Relaxed structures: Zr3PdZn2

Films of Zr3PdZn2 were cut with (110) or (101) faces. Each has the bulk's composition, and bare surfaces. Indices refer to the conventional cell of the ordered crystal (P4/mmm). On the cubic axes of the simpler crystal in which Zn and Pd aren't told apart, (110) is of the type {110} and (101) is of the type {310}. The in-plane lattice was held at the bulk's, and all atoms relaxed.

The (110) surface of Zr3PdZn2 (P4/mmm), 9.4 Å film, relaxed in r2SCAN:
24
Lattice="9.9373 0 0 0 4.7134 0 0 0 20.0129" pbc="T T F"
Zn 1.617 0 6.418
Zn 8.32 0 6.418
Zr 0 2.357 6.515
Zr 3.313 2.357 6.478
Zr 6.624 2.357 6.478
Pd 4.969 0 6.616
Pd 4.969 2.357 8.664
Zr 3.307 0 8.839
Zr 6.63 0 8.839
Zn 1.659 2.357 8.811
Zn 8.278 2.357 8.811
Zr 0 0 8.851
Zn 1.659 0 11.202
Zn 8.278 0 11.202
Zr 0 2.357 11.162
Zr 3.307 2.357 11.173
Zr 6.63 2.357 11.173
Pd 4.969 0 11.349
Pd 4.969 2.357 13.397
Zr 0 0 13.498
Zr 3.313 0 13.535
Zr 6.624 0 13.535
Zn 1.617 2.357 13.595
Zn 8.32 2.357 13.595

The (110) surface of Zr3PdZn2 (P4/mmm), 9.4 Å film, relaxed in PBEsol:
24
Lattice="9.826 0 0 0 4.6754 0 0 0 20.0129" pbc="T T F"
Zn 1.6 0 6.382
Zn 8.226 0 6.382
Pd 4.913 0 6.619
Zr 0 2.338 6.557
Zr 3.288 2.338 6.578
Zr 6.538 2.338 6.578
Zr 0 0 8.826
Zr 3.25 0 8.828
Zr 6.576 0 8.828
Pd 4.913 2.338 8.826
Zn 1.614 2.338 8.853
Zn 8.212 2.338 8.853
Zn 1.614 0 11.16
Pd 4.913 0 11.187
Zn 8.212 0 11.16
Zr 0 2.338 11.187
Zr 3.25 2.338 11.185
Zr 6.576 2.338 11.185
Zr 3.288 0 13.435
Zr 6.538 0 13.435
Pd 4.913 2.338 13.394
Zr 0 0 13.456
Zn 1.6 2.338 13.631
Zn 8.226 2.338 13.631

The (101) surface of Zr3PdZn2 (P4/mmm), 12.5 Å film, relaxed in r2SCAN:
24
Lattice="10.4813 0 0 0 3.3329 0 0 0 24.4977" pbc="T T F"
Zn 0.518 1.666 6.135
Zr 6.163 0 6.712
Zr 9.242 0 7.525
Pd 4.275 1.666 7.725
Zr 1.929 0 8.109
Zn 7.138 1.666 8.727
Zn 0.032 1.666 9.562
Zr 5.029 0 9.822
Pd 2.75 1.666 10.228
Zr 8.39 0 10.685
Zr 1.086 0 11.716
Zn 6.276 1.666 11.743
Zr 4.066 0 12.782
Zn 9.358 1.666 12.755
Zr 7.243 0 13.813
Pd 2.402 1.666 14.27
Zr 0.123 0 14.676
Zn 5.12 1.666 14.936
Zn 8.496 1.666 15.771
Zr 3.223 0 16.389
Pd 0.878 1.666 16.773
Zr 6.391 0 16.972
Zr 9.47 0 17.786
Zn 4.635 1.666 18.363

The (101) surface of Zr3PdZn2 (P4/mmm), 12.5 Å film, relaxed in PBEsol:
24
Lattice="10.3672 0 0 0 3.306 0 0 0 24.4977" pbc="T T F"
Zn 0.543 1.653 6.186
Zr 6.185 0 6.771
Zr 9.162 0 7.599
Pd 4.24 1.653 7.743
Zr 1.912 0 8.15
Zn 7.09 1.653 8.789
Zn 0.057 1.653 9.613
Zr 4.978 0 9.814
Pd 2.746 1.653 10.261
Zr 8.325 0 10.718
Zn 6.214 1.653 11.715
Zr 1.08 0 11.756
Zr 4.016 0 12.742
Zn 9.249 1.653 12.783
Zr 7.138 0 13.78
Pd 2.35 1.653 14.237
Zr 0.118 0 14.684
Zn 5.039 1.653 14.884
Zn 8.373 1.653 15.709
Zr 3.184 0 16.347
Pd 0.856 1.653 16.754
Zr 6.301 0 16.899
Zr 9.278 0 17.727
Zn 4.553 1.653 18.312
